Tetragonal Pt8In2Bi from first principles

Pt8In2Bi was derived from Pt8In2As (P4/mmm) by replacing As by Bi.

VASP relaxed the cell in PBE, with PBE PAW potentials (In_d, Pt, Bi_d), a 450 eV cutoff, Gaussian smearing of 0.1 eV. A copy was also relaxed with the machine-learned potential PET-OMAD-S.

Computing times, on virtual CPUs of a shared server
Method | k-points | One run
PBE (VASP) | 8×8×3 | 3.3 min on 2 CPUs
PET-OMAD-S | n/a | under 1 s on 1 CPU
One run is the wall time to compute the 11-atom cell from scratch, at fixed geometry with those k-points, plus any analysis of its bands, orbitals and charges, which differs between methods.

The density of states is a broadened average over interpolated bands, and can be 20% or more from the value at the Fermi level itself.

The crystal is tetragonal (P4/mmm). Its primitive cell in POSCAR format:
Pt8In2Bi
1.0
4.0468 0 0
0 4.0468 0
0 0 12.0476
Bi In Pt
1 2 8
Direct
0 0 0.5
0.5 0.5 0.8318
0.5 0.5 0.1682
0.5 0 0
0 0.5 0
0.5 0 0.6651
0 0.5 0.6651
0.5 0 0.3349
0 0.5 0.3349
0 0 0.8328
0 0 0.1672

Method | Formation energy (eV/atom) | Volume per atom (Å³) | Bulk modulus (GPa) | Density of states within 0.4 eV of E_F (states/eV per atom)
PBE | −0.266 | 17.94 | n/a | 0.50
PET-OMAD-S | −0.264 | 17.17 | 179 | n/a

It has no band gap in PBE, and the states at the Fermi level are mainly Pt d.

At 0 K, PET-OMAD-S finds no imaginary vibration in a supercell of 44 atoms.